Relaxed structures: Cu2HgGeSe2Te2

In Cu2HgGeSe2Te2, one Te atom in 8 was replaced by Cl, As or I. All runs used one cell of 32 atoms, in which the atoms and the lattice relaxed.

Cu2HgGeSe2Te2 (C2), relaxed in HSE12:
{"group": "C2", "cell": {"a": 12.955, "b": 5.991, "c": 5.979, "beta": 116.52}, "sites": [["Cu", "4c", 0.25, 0.4951, 0.7211], ["Ge", "2b", 0, 0.0235, 0.5], ["Hg", "2a", 0, 0.4999, 0], ["Se", "4c", 0.1289, 0.2357, 0.3947], ["Te", "4c", 0.1389, 0.7741, 0.8659]]}

Cu2HgGeSe2Te2 (C2), relaxed in HSE06:
{"group": "C2", "cell": {"a": 12.96, "b": 6.002, "c": 5.991, "beta": 116.55}, "sites": [["Cu", "4c", 0.25, 0.4947, 0.7215], ["Ge", "2b", 0, 0.0241, 0.5], ["Hg", "2a", 0, 0.5001, 0], ["Se", "4c", 0.1299, 0.236, 0.3951], ["Te", "4c", 0.1395, 0.7738, 0.8665]]}

Cl substituting for Te in Cu2HgGeSe2Te2 (C2), 1 in 8, relaxed in r2SCAN:
32
Lattice="-2.6929 5.9452 5.213 -2.5816 -6.0138 5.3454 12.9538 -0.1206 0.1815" pbc="T T T"
Cu 2.566 0.007 1.469
Se 0.666 1.349 2.132
Se 7.213 -1.641 2.155
Ge 5.241 -2.889 2.746
Ge 11.568 -0.018 2.803
Ge 5.008 2.99 3.036
Se 3.255 -1.549 3.211
Se 9.558 1.273 3.307
Cu 1.336 3.055 3.716
Cu 1.421 -2.985 3.865
Cu 7.857 -0.261 4.02
Te -0.458 -1.384 4.592
Te -0.541 4.59 4.553
Te 6.018 -4.471 4.705
Cl 6.165 1.086 5.135
Hg -2.53 -3.092 5.39
Hg 10.239 2.85 5.398
Hg 3.696 -0.326 5.588
Te 1.772 1.661 5.864
Te 8.036 4.472 5.986
Te 1.715 -4.281 6.075
Te 8.225 -1.617 6.152
Cu -0.134 0.115 6.631
Cu 6.33 2.752 6.839
Cu 6.341 -3.194 6.912
Se -1.993 1.449 7.343
Se 4.513 -1.785 7.572
Ge -3.942 0.094 7.902
Se 0.472 -1.462 8.331
Se 7.037 1.266 8.624
Cu 5.179 -0.152 9.177
Hg 1.031 -0.135 10.6

Cl substituting for Te in Cu2HgGeSe2Te2 (C2), 1 in 8, relaxed in PBEsol:
32
Lattice="-2.6709 5.8887 5.1586 -2.5636 -5.9632 5.2956 12.8637 -0.1162 0.1839" pbc="T T T"
Cu 2.557 0.01 1.458
Se 7.194 -1.624 2.121
Se 0.688 1.346 2.105
Ge 5.205 -2.861 2.722
Ge 11.488 -0.016 2.789
Ge 4.981 2.954 3.066
Se 3.203 -1.527 3.179
Se 9.468 1.277 3.291
Cu 1.336 3.026 3.677
Cu 1.419 -2.967 3.843
Cu 7.794 -0.253 3.975
Te -0.52 4.544 4.515
Te -0.442 -1.392 4.572
Te 5.984 -4.444 4.681
Cl 6.111 1.059 5.063
Hg -2.519 -3.077 5.334
Hg 10.178 2.831 5.352
Hg 3.663 -0.341 5.529
Te 1.749 1.635 5.79
Te 7.973 4.433 5.907
Te 1.711 -4.239 6.036
Te 8.15 -1.618 6.074
Cu -0.135 0.115 6.573
Cu 6.287 2.713 6.727
Cu 6.296 -3.171 6.859
Se -1.956 1.453 7.267
Se 4.491 -1.771 7.506
Ge -3.914 0.093 7.815
Se 0.461 -1.443 8.256
Se 6.966 1.278 8.524
Cu 5.154 -0.142 9.081
Hg 1.039 -0.147 10.512

Cl substituting for Te in Cu2HgGeSe2Te2 (C2), 1 in 8, relaxed in HSE06:
32
Lattice="-2.6874 5.9729 5.3078 -2.669 -6.0304 5.3817 12.9494 -0.0208 0.0816" pbc="T T T"
Cu 2.492 0.006 1.472
Se 7.123 -1.572 2.14
Se 0.58 1.384 2.114
Ge 5.198 -2.868 2.73
Ge 11.56 0.079 2.75
Ge 5.131 3.079 2.805
Se 3.224 -1.558 3.23
Se 9.602 1.378 3.294
Cu 1.3 3.006 3.793
Cu 1.353 -3.004 3.869
Cu 7.782 -0.098 3.97
Te -0.514 -1.374 4.634
Te -0.55 4.614 4.611
Te 5.956 -4.404 4.692
Cl 5.969 1.432 4.896
Hg -2.656 -3.033 5.388
Hg 10.25 2.945 5.413
Hg 3.618 -0.28 5.539
Te 1.704 1.667 6.004
Te 1.628 -4.353 6.079
Te 8.13 -1.424 6.141
Te 8.066 4.585 6.055
Cu -0.15 0.023 6.786
Cu 6.321 -3.108 6.904
Cu 6.289 2.884 6.876
Se -2.045 1.403 7.451
Se 4.494 -1.66 7.571
Ge -4.001 0.101 8.017
Se 0.455 -1.56 8.535
Se 7 1.373 8.641
Cu 5.14 -0.056 9.26
Hg 1.04 -0.063 10.676

As substituting for Te in Cu2HgGeSe2Te2 (C2), 1 in 8, relaxed in r2SCAN:
32
Lattice="-2.6846 5.9392 5.3013 -2.7162 -5.9541 5.302 12.908 0.0341 0.0065" pbc="T T T"
Cu 2.489 -0.03 1.49
Se 7.08 -1.549 2.112
Se 0.647 1.407 2.101
Ge 5.069 -2.802 2.65
Ge 11.542 0.182 2.646
Ge 5.199 3.036 2.796
Se 3.104 -1.534 3.25
Se 9.523 1.429 3.194
Cu 7.608 0.081 3.835
Cu 1.296 -2.998 3.862
Cu 1.298 2.919 3.857
Te 5.909 -4.314 4.623
Te -0.54 -1.372 4.618
As 6.051 1.678 4.626
Te -0.517 4.565 4.628
Hg 4.014 0.26 5.202
Hg 10.168 -2.95 5.286
Hg 10.202 2.984 5.307
Te 1.584 -4.326 6.046
Te 7.998 -1.321 5.979
Te 1.601 1.566 6.01
Te 8.006 4.587 5.983
Cu 6.17 2.901 6.653
Cu 6.182 -2.951 6.791
Cu -0.212 -0.064 6.804
Se 4.335 -1.532 7.369
Se -2.036 1.391 7.433
Ge 8.852 0.17 7.962
Se 0.43 -1.63 8.513
Se 6.834 1.425 8.467
Cu 5.019 -0.035 9.11
Hg 1.029 -0.01 10.567

As substituting for Te in Cu2HgGeSe2Te2 (C2), 1 in 8, relaxed in PBEsol:
32
Lattice="-2.6648 5.8873 5.2608 -2.6935 -5.9008 5.2614 12.8186 0.0309 0.0126" pbc="T T T"
Cu 2.472 -0.032 1.479
Se 7.058 -1.522 2.089
Se 0.672 1.412 2.074
Ge 5.037 -2.772 2.631
Ge 11.462 0.19 2.626
Ge 5.161 3.006 2.784
Se 3.062 -1.502 3.236
Se 9.427 1.424 3.187
Cu 1.293 -2.972 3.826
Cu 7.563 0.061 3.81
Cu 1.294 2.895 3.82
Te 5.886 -4.286 4.602
Te -0.521 -1.365 4.589
As 6.021 1.645 4.616
Te -0.502 4.513 4.606
Hg 3.977 0.235 5.174
Hg 10.104 -2.924 5.252
Hg 10.131 2.953 5.272
Te 7.932 -1.324 5.929
Te 1.586 1.545 5.947
Te 7.934 4.529 5.933
Te 1.566 -4.291 5.987
Cu 6.124 2.867 6.627
Cu 6.14 -2.934 6.749
Cu -0.207 -0.063 6.749
Se 4.327 -1.506 7.305
Se -1.99 1.395 7.366
Ge 8.796 0.173 7.908
Se 6.764 1.422 8.421
Se 0.412 -1.598 8.451
Cu 4.991 -0.044 9.045
Hg 1.032 -0.01 10.494

As substituting for Te in Cu2HgGeSe2Te2 (C2), 1 in 8, relaxed in HSE06:
32
Lattice="-2.6914 5.9395 5.3114 -2.717 -5.9617 5.3233 12.9531 0.0275 0.02" pbc="T T T"
Cu 2.496 -0.035 1.5
Se 7.065 -1.552 2.109
Se 0.603 1.393 2.093
Ge 5.091 -2.815 2.671
Ge 11.583 0.153 2.671
Ge 5.216 3.034 2.801
Se 9.605 1.416 3.224
Se 3.159 -1.537 3.274
Cu 1.318 -3.004 3.877
Cu 7.659 0.067 3.855
Cu 1.306 2.915 3.86
Te 5.923 -4.317 4.632
Te -0.55 -1.373 4.622
As 6.051 1.67 4.635
Te -0.533 4.57 4.62
Hg 4.014 0.252 5.243
Hg 10.217 -2.957 5.324
Hg 10.243 2.978 5.334
Te 8.052 -1.328 6.024
Te 1.62 1.576 6.045
Te 8.054 4.583 6.013
Te 1.609 -4.329 6.085
Cu 6.196 2.9 6.704
Cu 6.209 -2.965 6.829
Cu -0.208 -0.07 6.836
Se 4.332 -1.548 7.392
Se -2.077 1.384 7.44
Ge 8.895 0.15 7.998
Se 6.91 1.412 8.517
Se 0.474 -1.644 8.555
Cu 5.051 -0.045 9.137
Hg 1.037 -0.006 10.595

I substituting for Te in Cu2HgGeSe2Te2 (C2), 1 in 8, relaxed in r2SCAN:
32
Lattice="-2.709 6.0051 5.3303 -2.6776 -6.0338 5.3783 12.9941 -0.0341 0.0672" pbc="T T T"
Cu 2.504 -0.008 1.466
Se 7.174 -1.584 2.144
Se 0.662 1.4 2.154
Ge 5.197 -2.879 2.727
Ge 11.638 0.097 2.741
Se 3.159 -1.586 3.195
Se 9.632 1.384 3.26
Cu 1.274 3.022 3.834
Cu 1.32 -3.025 3.868
Cu 7.938 -0.184 3.932
Te -0.554 4.632 4.646
Te 5.995 -4.43 4.704
Te -0.493 -1.369 4.656
I 5.968 1.47 4.824
Hg -2.617 -3.044 5.42
Hg 10.269 2.948 5.402
Hg 3.507 -0.342 5.536
Te 1.611 -4.382 6.037
Te 1.644 1.67 6.012
Te 8.175 -1.462 6.128
Te 8.098 4.616 6.063
Cu -0.199 0.04 6.795
Cu 6.342 -3.107 6.877
Cu 6.361 3.009 7.043
Se -2.043 1.439 7.464
Se 4.566 -1.634 7.567
Ge -4.023 0.134 8.029
Ge 2.417 -2.841 8.079
Se 0.359 -1.518 8.539
Se 6.983 1.382 8.677
Cu 5.126 -0.045 9.27
Hg 1.053 -0.044 10.698

I substituting for Te in Cu2HgGeSe2Te2 (C2), 1 in 8, relaxed in PBEsol:
32
Lattice="-2.6867 5.9538 5.2922 -2.6617 -5.978 5.3319 12.8935 -0.0272 0.0623" pbc="T T T"
Cu 2.476 -0.012 1.463
Se 7.145 -1.552 2.122
Se 0.674 1.403 2.125
Ge 5.15 -2.842 2.701
Ge 11.543 0.105 2.724
Se 3.1 -1.559 3.176
Se 9.531 1.397 3.246
Cu 1.309 -3.005 3.835
Cu 1.265 2.98 3.808
Cu 7.847 -0.147 3.899
Te -0.479 -1.372 4.639
Te -0.532 4.584 4.627
Te 5.958 -4.396 4.675
I 5.911 1.474 4.772
Hg -2.613 -3.016 5.364
Hg 10.197 2.926 5.363
Hg 3.503 -0.32 5.481
Te 1.584 -4.356 5.979
Te 1.615 1.644 5.96
Te 8.031 4.577 6
Te 8.09 -1.442 6.059
Cu 6.293 -3.079 6.82
Cu -0.191 0.023 6.754
Cu 6.302 2.974 6.94
Se -1.996 1.436 7.401
Se 4.554 -1.603 7.501
Ge 2.399 -2.799 7.996
Ge -3.994 0.141 7.966
Se 0.338 -1.501 8.498
Se 6.9 1.399 8.598
Cu 5.093 -0.034 9.191
Hg 1.058 -0.042 10.629

I substituting for Te in Cu2HgGeSe2Te2 (C2), 1 in 8, relaxed in HSE12:
32
Lattice="-2.6992 5.9964 5.3309 -2.6802 -6.0428 5.3926 13.0215 -0.0207 0.0899" pbc="T T T"
Cu 2.513 -0.017 1.482
Se 7.126 -1.577 2.14
Se 0.618 1.384 2.147
Ge 5.213 -2.888 2.742
Ge 11.666 0.098 2.767
Se 3.223 -1.605 3.232
Se 9.704 1.38 3.296
Cu 1.303 3.013 3.843
Cu 1.325 -3.041 3.866
Cu 7.959 -0.185 3.955
Te -0.504 -1.361 4.639
Te -0.562 4.636 4.622
Te 5.987 -4.404 4.708
I 5.965 1.456 4.871
Hg -2.606 -3.046 5.439
Hg 10.301 2.969 5.42
Hg 3.554 -0.304 5.528
Te 1.631 -4.383 6.068
Te 1.674 1.666 6.058
Te 8.141 4.63 6.112
Te 8.227 -1.453 6.184
Cu -0.195 0.018 6.826
Cu 6.357 -3.097 6.92
Cu 6.38 3.002 7.085
Se -2.096 1.416 7.447
Se 4.529 -1.618 7.56
Ge -4.018 0.109 8.041
Ge 2.458 -2.871 8.103
Se 0.435 -1.544 8.581
Se 7.069 1.37 8.736
Cu 5.156 -0.044 9.294
Hg 1.059 -0.029 10.692

I substituting for Te in Cu2HgGeSe2Te2 (C2), 1 in 8, relaxed in HSE06:
32
Lattice="-2.7062 6.0123 5.3482 -2.6913 -6.0525 5.4009 13.0237 -0.0164 0.0692" pbc="T T T"
Cu 2.504 -0.016 1.481
Se 7.136 -1.576 2.139
Se 0.624 1.396 2.148
Ge 5.208 -2.89 2.738
Ge 11.666 0.106 2.754
Se 3.204 -1.604 3.23
Se 9.693 1.394 3.287
Cu 1.316 -3.046 3.874
Cu 7.953 -0.172 3.945
Cu 1.293 3.016 3.85
Te -0.559 4.645 4.642
Te 5.989 -4.413 4.711
Te -0.508 -1.367 4.657
I 5.955 1.492 4.841
Hg -2.628 -3.044 5.441
Hg 10.302 2.98 5.419
Hg 3.541 -0.301 5.531
Te 1.616 -4.4 6.068
Te 1.656 1.67 6.065
Te 8.135 4.643 6.108
Te 8.205 -1.444 6.172
Cu -0.201 0.014 6.842
Cu 6.35 -3.099 6.918
Cu 6.374 3.021 7.082
Se -2.09 1.423 7.471
Se 4.529 -1.617 7.57
Ge 2.441 -2.864 8.091
Ge -4.03 0.116 8.061
Se 0.413 -1.548 8.601
Se 7.042 1.385 8.73
Cu 5.142 -0.038 9.304
Hg 1.056 -0.024 10.717
